Relaxed structures: Y6ZnTe3S2

In Y6ZnTe3S2, one Te atom in 9 (site 1 of 2) was replaced by P or I. All runs used one cell of 36 atoms, in which the atoms and the lattice relaxed.

Y6ZnTe3S2 (C2/m), relaxed in HISS:
{"group": "C2/m", "cell": {"a": 7.15, "b": 12.351, "c": 7.391, "beta": 108.62}, "sites": [["S", "4g", 0, 0.3341, 0], ["Te", "2d", 0, 0.5, 0.5], ["Te", "4h", 0, 0.1684, 0.5], ["Y", "4i", 0.2409, 0.5, 0.2156], ["Y", "8j", 0.2368, 0.1655, 0.2158], ["Zn", "2a", 0, 0, 0]]}

P substituting for Te (site 1 of 2) in Y6ZnTe3S2 (C2/m), 1 in 9, relaxed in r2SCAN:
{"group": "C2/m", "cell": {"a": 14.054, "b": 12.397, "c": 11.771, "beta": 116.07}, "sites": [["P", "2d", 0, 0.5, 0.5], ["S", "4g", 0, 0.1662, 0], ["S", "8j", 0.1683, 0.3318, 0.3359], ["Te", "4h", 0, 0.1658, 0.5], ["Te", "4i", 0.1663, 0, 0.8322], ["Te", "8j", 0.1662, 0.3309, 0.8354], ["Y", "4i", 0.0135, 0.5, 0.2592], ["Y", "4i", 0.1531, 0, 0.0882], ["Y", "4i", 0.1839, 0, 0.5787], ["Y", "8j", 0.0174, 0.1648, 0.2482], ["Y", "8j", 0.1512, 0.3347, 0.0886], ["Y", "8j", 0.1682, 0.3452, 0.5758], ["Zn", "2b", 0, 0.5, 0], ["Zn", "4i", 0.1687, 0, 0.3336]]}

P substituting for Te (site 1 of 2) in Y6ZnTe3S2 (C2/m), 1 in 9, relaxed in PBEsol:
{"group": "C2/m", "cell": {"a": 13.893, "b": 12.154, "c": 11.604, "beta": 116.18}, "sites": [["P", "2d", 0, 0.5, 0.5], ["S", "4g", 0, 0.1665, 0], ["S", "8j", 0.1693, 0.3305, 0.3373], ["Te", "4h", 0, 0.1632, 0.5], ["Te", "4i", 0.1667, 0, 0.8323], ["Te", "8j", 0.1662, 0.3339, 0.8365], ["Y", "4i", 0.0168, 0.5, 0.2655], ["Y", "4i", 0.1503, 0, 0.0836], ["Y", "4i", 0.1862, 0, 0.5828], ["Y", "8j", 0.015, 0.1682, 0.2462], ["Y", "8j", 0.1531, 0.3307, 0.0913], ["Y", "8j", 0.1676, 0.3416, 0.5756], ["Zn", "2b", 0, 0.5, 0], ["Zn", "4i", 0.1681, 0, 0.3333]]}

P substituting for Te (site 1 of 2) in Y6ZnTe3S2 (C2/m), 1 in 9, relaxed in HSE06:
{"group": "C2/m", "cell": {"a": 14.027, "b": 12.346, "c": 11.736, "beta": 116.06}, "sites": [["P", "2d", 0, 0.5, 0.5], ["S", "4g", 0, 0.1662, 0], ["S", "8j", 0.1683, 0.3317, 0.3362], ["Te", "4h", 0, 0.1651, 0.5], ["Te", "4i", 0.1664, 0, 0.8322], ["Te", "8j", 0.1663, 0.3315, 0.8359], ["Y", "4i", 0.0138, 0.5, 0.2604], ["Y", "4i", 0.1524, 0, 0.0866], ["Y", "4i", 0.1845, 0, 0.58], ["Y", "8j", 0.0166, 0.1657, 0.2478], ["Y", "8j", 0.1519, 0.3334, 0.0895], ["Y", "8j", 0.1676, 0.3441, 0.5758], ["Zn", "2b", 0, 0.5, 0], ["Zn", "4i", 0.1687, 0, 0.3336]]}

I substituting for Te (site 1 of 2) in Y6ZnTe3S2 (C2/m), 1 in 9, relaxed in r2SCAN:
{"group": "C2/m", "cell": {"a": 14.34, "b": 12.351, "c": 11.857, "beta": 116.96}, "sites": [["I", "2d", 0, 0.5, 0.5], ["S", "4g", 0, 0.166, 0], ["S", "8j", 0.1651, 0.3353, 0.332], ["Te", "4h", 0, 0.1703, 0.5], ["Te", "4i", 0.1666, 0, 0.8335], ["Te", "8j", 0.1659, 0.3328, 0.8311], ["Y", "4i", 0.0164, 0.5, 0.2402], ["Y", "4i", 0.1519, 0, 0.0896], ["Y", "4i", 0.1813, 0, 0.5772], ["Y", "8j", 0.016, 0.1657, 0.2473], ["Y", "8j", 0.1508, 0.3343, 0.0857], ["Y", "8j", 0.1887, 0.3294, 0.5822], ["Zn", "2b", 0, 0.5, 0], ["Zn", "4i", 0.1672, 0, 0.3336]]}

I substituting for Te (site 1 of 2) in Y6ZnTe3S2 (C2/m), 1 in 9, relaxed in PBEsol:
{"group": "C2/m", "cell": {"a": 14.177, "b": 12.133, "c": 11.676, "beta": 117.22}, "sites": [["I", "2d", 0, 0.5, 0.5], ["S", "4g", 0, 0.1667, 0], ["S", "8j", 0.1655, 0.3344, 0.332], ["Te", "4h", 0, 0.1677, 0.5], ["Te", "4i", 0.1666, 0, 0.8335], ["Te", "8j", 0.1658, 0.335, 0.8309], ["Y", "4i", 0.0188, 0.5, 0.2451], ["Y", "4i", 0.1494, 0, 0.0849], ["Y", "4i", 0.1837, 0, 0.5819], ["Y", "8j", 0.0142, 0.1687, 0.2453], ["Y", "8j", 0.1526, 0.3312, 0.0874], ["Y", "8j", 0.186, 0.3273, 0.5799], ["Zn", "2b", 0, 0.5, 0], ["Zn", "4i", 0.1672, 0, 0.3336]]}

I substituting for Te (site 1 of 2) in Y6ZnTe3S2 (C2/m), 1 in 9, relaxed in HSE06:
{"group": "C2/m", "cell": {"a": 14.319, "b": 12.303, "c": 11.821, "beta": 117.04}, "sites": [["I", "2d", 0, 0.5, 0.5], ["S", "4g", 0, 0.1661, 0], ["S", "8j", 0.1651, 0.3352, 0.3318], ["Te", "4h", 0, 0.17, 0.5], ["Te", "4i", 0.1665, 0, 0.8335], ["Te", "8j", 0.1659, 0.3333, 0.8309], ["Y", "4i", 0.0171, 0.5, 0.2421], ["Y", "4i", 0.1513, 0, 0.0881], ["Y", "4i", 0.1818, 0, 0.5787], ["Y", "8j", 0.0154, 0.1667, 0.2467], ["Y", "8j", 0.1515, 0.3334, 0.0861], ["Y", "8j", 0.188, 0.3286, 0.5815], ["Zn", "2b", 0, 0.5, 0], ["Zn", "4i", 0.1672, 0, 0.3337]]}

I substituting for Te (site 1 of 2) in Y6ZnTe3S2 (C2/m), 1 in 9, relaxed in HISS:
{"group": "C2/m", "cell": {"a": 14.311, "b": 12.321, "c": 11.827, "beta": 116.94}, "sites": [["I", "2d", 0, 0.5, 0.5], ["S", "4g", 0, 0.1659, 0], ["S", "8j", 0.1651, 0.3354, 0.3318], ["Te", "4h", 0, 0.1708, 0.5], ["Te", "4i", 0.1665, 0, 0.8334], ["Te", "8j", 0.1659, 0.3325, 0.831], ["Y", "4i", 0.0163, 0.5, 0.2408], ["Y", "4i", 0.1521, 0, 0.0893], ["Y", "4i", 0.1811, 0, 0.5775], ["Y", "8j", 0.0159, 0.1658, 0.2473], ["Y", "8j", 0.1509, 0.3343, 0.0856], ["Y", "8j", 0.1886, 0.3295, 0.5821], ["Zn", "2b", 0, 0.5, 0], ["Zn", "4i", 0.1672, 0, 0.3337]]}
